Relaxed structures: Cs3OI

In Cs3OI, a fraction x of the I atoms was replaced by Cl. Every composition used one cell of 10 atoms with 2 of these sites, and the atoms and the lattice relaxed.

Cs3OI (P63/mmc), relaxed in PBE (VASP):
{"group": "P6_3/mmc", "cell": {"a": 8.323, "c": 7.34}, "sites": [["Cs", "6h", 0.1521, 0.3041, 0.25], ["I", "2d", "1/3", "2/3", 0.75], ["O", "2a", 0, 0, 0]]}

Cs3OI (P63/mmc), relaxed in LDA (SIESTA):
{"group": "P6_3/mmc", "cell": {"a": 7.733, "c": 6.87}, "sites": [["Cs", "6h", 0.1589, 0.3179, 0.25], ["I", "2d", "1/3", "2/3", 0.75], ["O", "2a", 0, 0, 0]]}

Cs6O2ICl (P-6m2), relaxed in LDA (SIESTA):
{"group": "P-6m2", "cell": {"a": 7.551, "c": 6.815}, "sites": [["Cl", "1e", "2/3", "1/3", 0], ["Cs", "3j", 0.1618, 0.3236, 0], ["Cs", "3k", 0.3253, 0.1626, 0.5], ["I", "1d", "1/3", "2/3", 0.5], ["O", "2g", 0, 0, 0.2508]]}

Cs3OCl (P63/mmc), unstable to distortion according to a learned potential, relaxed in LDA (SIESTA):
{"group": "P6_3/mmc", "cell": {"a": 7.357, "c": 6.745}, "sites": [["Cl", "2d", "1/3", "2/3", 0.75], ["Cs", "6h", 0.1653, 0.3306, 0.25], ["O", "2a", 0, 0, 0]]}
